ScSeS (C2/m)

The starting structure is a calculated one from the Alexandria database (agm002131198).

We optimised the atoms and lattice with plane-wave HSE06 in our DFT code, keeping the symmetry. We then ran TM (VASP) on the result. For comparison we relaxed it with r2SCAN (our DFT code) and the machine-learned potential PET-MAD-S 1.6.

Computing times, on virtual CPUs of a shared AMD EPYC server
Method | k-points | One run
HSE06 (our DFT code) | 10×10×8 | 62 s on 12 CPUs
r2SCAN (our DFT code) | 11×11×8 | 2.9 min on 1 CPU
TM (VASP) | 11×11×8 | not given
r2SCAN (our DFT code, second run) | 11×11×8 | 80 s on 1 CPU
PET-MAD-S 1.6 | n/a | under 1 s on 1 CPU
One run is the wall time to compute the 6-atom cell from scratch, at fixed geometry with those k-points, plus any analysis of its bands, orbitals and charges, which differs between methods.

The formation energy's elemental references include the S8 molecule. TM is Tao and Mo's meta-GGA, which comes from an expansion of the density matrix. TM typically makes a semiconductor's gap 1.0 eV too narrow.

The crystal is monoclinic (C2/m). Its primitive cell in extended XYZ format, in Å:
6
Lattice="7.0623 -1.9056 -0.0681 7.0623 1.9056 -0.0681 -0.7696 0 5.0943" pbc="T T T"
S 2.204 0 3.675
S 11.151 0 1.283
Sc 2.346 0 1.083
Sc 11.008 0 3.876
Se 5.901 0 3.914
Se 7.454 0 1.044

Property | Method and value
Band gap (eV) | HSE06 gives 0.93, r2SCAN gives 0.35, TM gives 0.22
Formation energy (eV/atom) | HSE06 gives −1.694, r2SCAN gives −1.731, PET-MAD-S 1.6 gives −1.734
Volume per atom (Å³) | HSE06 gives 22.82, r2SCAN gives 22.69, PET-MAD-S 1.6 gives 22.60
Bulk modulus (GPa) | PET-MAD-S 1.6 gives 45
Shear modulus (GPa) | PET-MAD-S 1.6 gives 27
Debye temperature from elasticity (K) | PET-MAD-S 1.6 gives 312
Highest phonon at Γ (cm⁻¹) | PET-MAD-S 1.6 gives 304

At 0 K, PBEsol in our DFT code finds no imaginary vibration at the zone centre.